Relaxed structures: MoGe

Films of MoGe with (10-10) faces were cut to different thicknesses. Each has the bulk's composition, and bare surfaces. The in-plane lattice was held at the bulk's, and all atoms relaxed.

MoGe (P6/mmm), relaxed in PBE (Quantum ESPRESSO):
{"group": "P6/mmm", "cell": {"a": 5.406, "c": 4.335}, "sites": [["Ge", "1a", 0, 0, 0], ["Ge", "2d", "1/3", "2/3", 0.5], ["Mo", "3f", 0, 0.5, 0]]}

The (10-10) surface of MoGe (P6/mmm), 6.2 Å film, relaxed in PBE (Quantum ESPRESSO):
8
Lattice="5.4062 0 0 0 4.3348 0 0 0 17.6822" pbc="T T F"
Ge 2.703 0 6.521
Mo 0 0 6.636
Ge 0 2.167 7.948
Mo 1.352 0 8.841
Mo 4.055 0 8.841
Ge 2.703 2.167 9.734
Mo 2.703 0 11.047
Ge 0 0 11.162

The (10-10) surface of MoGe (P6/mmm), 10.9 Å film, relaxed in PBE (Quantum ESPRESSO):
14
Lattice="5.4062 0 0 0 4.3348 0 0 0 22.3644" pbc="T T F"
Ge 2.703 0 6.506
Mo 0 0 6.637
Ge 0 2.167 7.956
Mo 1.341 0 8.825
Mo 4.065 0 8.825
Ge 2.703 2.167 9.61
Ge 0 0 11.182
Mo 2.703 0 11.182
Ge 2.703 2.167 12.754
Mo 1.341 0 13.539
Mo 4.065 0 13.539
Ge 0 2.167 14.408
Mo 0 0 15.727
Ge 2.703 0 15.859

The (10-10) surface of MoGe (P6/mmm), 15.6 Å film, relaxed in PBE (Quantum ESPRESSO):
20
Lattice="5.4062 0 0 0 4.3348 0 0 0 27.0466" pbc="T T F"
Ge 2.703 0 6.505
Mo 0 0 6.634
Ge 0 2.167 7.953
Mo 1.343 0 8.826
Mo 4.063 0 8.826
Ge 2.703 2.167 9.603
Ge 0 0 11.175
Mo 2.703 0 11.188
Ge 2.703 2.167 12.746
Mo 1.352 0 13.523
Mo 4.055 0 13.523
Ge 0 2.167 14.3
Mo 0 0 15.858
Ge 2.703 0 15.871
Ge 0 2.167 17.444
Mo 1.36 0 18.221
Mo 4.046 0 18.221
Ge 2.703 2.167 19.093
Mo 2.703 0 20.413
Ge 0 0 20.542
